Relaxed structures: PdNi3

In PdNi3, the spins of the Ni atoms were started parallel, alternating in sign from one plane of Ni to the next, or absent. Indices refer to the conventional cell of the ordered crystal (R-3m). On the cubic axes of the simpler crystal in which Ni and Pd aren't told apart, (11-20) is of the type {110}. The atoms, the lattice and the sizes of the moments relaxed in each state.

PdNi3 (R-3m), spins ferromagnetic, relaxed in PBE (VASP):
{"group": "R-3m", "cell": {"a": 2.605, "c": 49.787}, "sites": [["Ni", "3a", 0, 0, 0], ["Ni", "3b", 0, 0, 0.5], ["Ni", "6c", 0, 0, 0.2544], ["Ni", "6c", 0, 0, 0.373], ["Pd", "6c", 0, 0, 0.1229]]}

PdNi3 (started in R-3m), spins alternating (11-20) planes, relaxed in PBE (VASP):
{"group": "C2/m", "cell": {"a": 4.509, "b": 2.609, "c": 16.58, "beta": 94.94}, "sites": [["Ni", "2a", 0, 0, 0], ["Ni", "2d", 0, 0.5, 0.5], ["Ni", "4i", 0.1256, 0.5, 0.8816], ["Ni", "4i", 0.244, 0.5, 0.2364], ["Pd", "4i", 0.1215, 0, 0.3685]]}

PdNi3 (R-3m), no spin, relaxed in PBE (VASP):
{"group": "R-3m", "cell": {"a": 2.604, "c": 49.526}, "sites": [["Ni", "3a", 0, 0, 0], ["Ni", "3b", 0, 0, 0.5], ["Ni", "6c", 0, 0, 0.2546], ["Ni", "6c", 0, 0, 0.3728], ["Pd", "6c", 0, 0, 0.1228]]}
